Relaxed structures: WMoS2Se2

Sheets with different numbers of (100) layers were taken from layered WMoS2Se2, stacked as in the bulk. Indices refer to the conventional cell of the ordered crystal (Cm). Each sheet stands free in vacuum, and its atoms and in-plane lattice relaxed.

WMoS2Se2 (Cm), relaxed in PBE+D3(BJ) (VASP):
{"group": "Cm", "cell": {"a": 12.625, "b": 3.222, "c": 5.573, "beta": 99.26}, "sites": [["Mo", "2a", 0.4994, 0.5, 0.6732], ["S", "2a", 0.1248, 0.5, 0.8772], ["S", "2a", 0.3747, 0, 0.7882], ["Se", "2a", 0.1354, 0, 0.3848], ["Se", "2a", 0.3645, 0.5, 0.2836], ["W", "2a", 0.0002, 0.5, 0.1592]]}

A sheet of WMoS2Se2 (Cm), 1 layer, relaxed in PBE+D3(BJ) (VASP):
6
Lattice="5.5702 0 0 0 3.2235 0 0 0 16.3759" pbc="T T F"
Se 3.709 0 6.491
S 0.932 1.612 6.633
Mo 1.823 0 8.189
W 4.679 1.612 8.189
S 0.932 1.612 9.745
Se 3.709 0 9.888

A sheet of WMoS2Se2 (Cm), 2 layers, relaxed in PBE+D3(BJ) (VASP):
12
Lattice="5.5711 0 0 0 3.2226 0 0 0 22.6061" pbc="T T F"
Se 3.706 0 6.473
S 0.934 1.611 6.617
Mo 1.821 0 8.176
W 4.681 1.611 8.169
S 0.926 1.611 9.731
Se 3.714 0 9.861
Se 2.685 1.611 12.746
S 5.485 0 12.878
W 3.662 0 14.436
Mo 0.8 1.611 14.438
S 5.482 0 15.993
Se 2.689 1.611 16.133

A sheet of WMoS2Se2 (Cm), 3 layers, relaxed in PBE+D3(BJ) (VASP):
18
Lattice="5.5713 0 0 0 3.2221 0 0 0 28.8363" pbc="T T F"
Se 3.705 0 6.466
S 0.933 1.611 6.61
Mo 1.821 0 8.169
W 4.68 1.611 8.161
S 0.925 1.611 9.723
Se 3.714 0 9.854
Se 2.682 1.611 12.729
S 5.488 0 12.862
W 3.663 0 14.416
Mo 0.799 1.611 14.425
S 5.477 0 15.979
Se 2.695 1.611 16.107
Se 1.665 0 18.984
S 4.466 1.611 19.115
Mo 5.352 0 20.675
W 2.642 1.611 20.673
S 4.462 1.611 22.231
Se 1.669 0 22.371
